Relaxed structures: ZrAuAl2

One point defect at a time was put into ZrAuAl2: Al vacancy; Au vacancy; Al-on-Au antisite. The perfect cell has 32 atoms. Its lattice was held, and the atoms relaxed.

ZrAuAl2 (P4/mmm), relaxed in r2SCAN+D3(BJ)+SOC:
{"group": "P4/mmm", "cell": {"a": 4.146, "c": 3.96}, "sites": [["Al", "2e", 0, 0.5, 0.5], ["Au", "1c", 0.5, 0.5, 0], ["Zr", "1a", 0, 0, 0]]}

A neutral Al vacancy in ZrAuAl2 (P4/mmm), 32-atom cell, relaxed in r2SCAN:
{"group": "Immm", "cell": {"a": 8.354, "b": 8.354, "c": 15.936}, "sites": [["Al", "2b", 0, 0.5, 0.5], ["Al", "2c", 0, 0, 0.5], ["Al", "2d", 0, 0.5, 0], ["Al", "4i", 0, 0, 0.249], ["Al", "4j", 0, 0.5, 0.2519], ["Al", "8k", 0.25, 0.25, 0.25], ["Al", "8n", 0.2406, 0.2509, 0], ["Au", "8l", 0, 0.2509, 0.1271], ["Au", "8l", 0, 0.2521, 0.3736], ["Zr", "8m", 0.2458, 0, 0.1219], ["Zr", "8m", 0.2496, 0, 0.3747]]}

A neutral Al vacancy in ZrAuAl2 (P4/mmm), 32-atom cell, relaxed in PBEsol:
{"group": "Immm", "cell": {"a": 8.316, "b": 8.316, "c": 15.832}, "sites": [["Al", "2a", 0, 0, 0], ["Al", "2c", 0, 0, 0.5], ["Al", "2d", 0, 0.5, 0], ["Al", "4i", 0, 0, 0.2483], ["Al", "4j", 0, 0.5, 0.2506], ["Al", "8k", 0.25, 0.25, 0.25], ["Al", "8n", 0.24, 0.2503, 0.5], ["Au", "8l", 0, 0.2481, 0.1257], ["Au", "8l", 0, 0.2495, 0.3733], ["Zr", "8m", 0.2458, 0.5, 0.3775], ["Zr", "8m", 0.2498, 0.5, 0.1252]]}

A neutral Al vacancy in ZrAuAl2 (P4/mmm), 32-atom cell, relaxed in r2SCAN+D3(BJ)+SOC:
{"group": "Immm", "cell": {"a": 8.292, "b": 8.292, "c": 15.841}, "sites": [["Al", "2b", 0, 0.5, 0.5], ["Al", "2c", 0, 0, 0.5], ["Al", "2d", 0, 0.5, 0], ["Al", "4i", 0, 0, 0.2492], ["Al", "4j", 0, 0.5, 0.2521], ["Al", "8k", 0.25, 0.25, 0.25], ["Al", "8n", 0.2404, 0.2509, 0], ["Au", "8l", 0, 0.2511, 0.1272], ["Au", "8l", 0, 0.2524, 0.3736], ["Zr", "8m", 0.2449, 0, 0.1216], ["Zr", "8m", 0.2496, 0, 0.3748]]}

A neutral Au vacancy in ZrAuAl2 (P4/mmm), 32-atom cell, relaxed in r2SCAN:
{"group": "I4/mmm", "cell": {"a": 8.354, "c": 15.936}, "sites": [["Al", "16n", 0, 0.2492, 0.1235], ["Al", "16n", 0, 0.25, 0.374], ["Au", "2a", 0, 0, 0], ["Au", "4c", 0, 0.5, 0], ["Au", "4d", 0, 0.5, 0.25], ["Au", "4e", 0, 0, 0.2453], ["Zr", "8f", 0.25, 0.25, 0.25], ["Zr", "8h", 0.2446, 0.2446, 0.5]]}

A neutral Au vacancy in ZrAuAl2 (P4/mmm), 32-atom cell, relaxed in PBEsol:
{"group": "I4/mmm", "cell": {"a": 8.316, "c": 15.832}, "sites": [["Al", "16n", 0, 0.2494, 0.3742], ["Al", "16n", 0, 0.2496, 0.1236], ["Au", "2a", 0, 0, 0], ["Au", "4c", 0, 0.5, 0], ["Au", "4d", 0, 0.5, 0.25], ["Au", "4e", 0, 0, 0.2457], ["Zr", "8f", 0.25, 0.25, 0.25], ["Zr", "8h", 0.2453, 0.2453, 0.5]]}

A neutral Au vacancy in ZrAuAl2 (P4/mmm), 32-atom cell, relaxed in r2SCAN+D3(BJ)+SOC:
{"group": "I4/mmm", "cell": {"a": 8.292, "c": 15.841}, "sites": [["Al", "16n", 0, 0.2492, 0.1233], ["Al", "16n", 0, 0.2499, 0.3741], ["Au", "2a", 0, 0, 0], ["Au", "4c", 0, 0.5, 0], ["Au", "4d", 0, 0.5, 0.25], ["Au", "4e", 0, 0, 0.2454], ["Zr", "8f", 0.25, 0.25, 0.25], ["Zr", "8h", 0.2446, 0.2446, 0.5]]}

A neutral Al-on-Au antisite in ZrAuAl2 (P4/mmm), 32-atom cell, relaxed in r2SCAN:
{"group": "I4/mmm", "cell": {"a": 8.354, "c": 15.936}, "sites": [["Al", "2b", 0, 0, 0.5], ["Al", "16n", 0, 0.2483, 0.1232], ["Al", "16n", 0, 0.2546, 0.3728], ["Au", "2a", 0, 0, 0], ["Au", "4c", 0, 0.5, 0], ["Au", "4d", 0, 0.5, 0.25], ["Au", "4e", 0, 0, 0.2491], ["Zr", "8f", 0.25, 0.25, 0.25], ["Zr", "8h", 0.2425, 0.2425, 0.5]]}

A neutral Al-on-Au antisite in ZrAuAl2 (P4/mmm), 32-atom cell, relaxed in PBEsol:
{"group": "I4/mmm", "cell": {"a": 8.316, "c": 15.832}, "sites": [["Al", "2b", 0, 0, 0.5], ["Al", "16n", 0, 0.2483, 0.1232], ["Al", "16n", 0, 0.2547, 0.3727], ["Au", "2a", 0, 0, 0], ["Au", "4c", 0, 0.5, 0], ["Au", "4d", 0, 0.5, 0.25], ["Au", "4e", 0, 0, 0.2494], ["Zr", "8f", 0.25, 0.25, 0.25], ["Zr", "8h", 0.2427, 0.2427, 0.5]]}

A neutral Al-on-Au antisite in ZrAuAl2 (P4/mmm), 32-atom cell, relaxed in r2SCAN+D3(BJ)+SOC:
{"group": "I4/mmm", "cell": {"a": 8.292, "c": 15.841}, "sites": [["Al", "2b", 0, 0, 0.5], ["Al", "16n", 0, 0.2482, 0.1232], ["Al", "16n", 0, 0.2546, 0.3729], ["Au", "2a", 0, 0, 0], ["Au", "4c", 0, 0.5, 0], ["Au", "4d", 0, 0.5, 0.25], ["Au", "4e", 0, 0, 0.2491], ["Zr", "8f", 0.25, 0.25, 0.25], ["Zr", "8h", 0.2427, 0.2427, 0.5]]}
